Relaxed structures: Ni5Au2

Biaxial strain was applied to Ni5Au2 in the (001) plane. Positive strain is tensile. Indices refer to the conventional cell of the ordered crystal (C2/m). On the cubic axes of the simpler crystal in which Ni and Au aren't told apart, (001) is of the type {210}. The atoms and the rest of the lattice relaxed, so that the only stress is the imposed one.

Ni5Au2 (C2/m), -1% biaxial strain in the (001) plane, spin-polarized, relaxed in PBE (VASP):
{"group": "C2/m", "cell": {"a": 8.294, "b": 3.624, "c": 6.04, "beta": 98.37}, "sites": [["Au", "4i", 0.0732, 0, 0.7214], ["Ni", "2b", 0, 0.5, 0], ["Ni", "4i", 0.1488, 0.5, 0.4268], ["Ni", "4i", 0.2117, 0, 0.1395]]}

Ni5Au2 (C2/m), -2% biaxial strain in the (001) plane, spin-polarized, relaxed in PBE (VASP):
{"group": "C2/m", "cell": {"a": 8.21, "b": 3.588, "c": 6.12, "beta": 98.21}, "sites": [["Au", "4i", 0.0728, 0, 0.7207], ["Ni", "2b", 0, 0.5, 0], ["Ni", "4i", 0.1488, 0.5, 0.4276], ["Ni", "4i", 0.2112, 0, 0.1366]]}

Ni5Au2 (C2/m), -3% biaxial strain in the (001) plane, spin-polarized, relaxed in PBE (VASP):
{"group": "C2/m", "cell": {"a": 8.126, "b": 3.551, "c": 6.209, "beta": 97.93}, "sites": [["Au", "4i", 0.0725, 0, 0.72], ["Ni", "2b", 0, 0.5, 0], ["Ni", "4i", 0.1488, 0.5, 0.4286], ["Ni", "4i", 0.2107, 0, 0.1336]]}

Ni5Au2 (C2/m), -3% biaxial strain in the (001) plane, other dimensions held, spin-polarized, relaxed in PBE (VASP):
{"group": "C2/m", "cell": {"a": 8.126, "b": 3.551, "c": 5.962, "beta": 98.13}, "sites": [["Au", "4i", 0.073, 0, 0.721], ["Ni", "2b", 0, 0.5, 0], ["Ni", "4i", 0.1485, 0.5, 0.4271], ["Ni", "4i", 0.2117, 0, 0.1387]]}
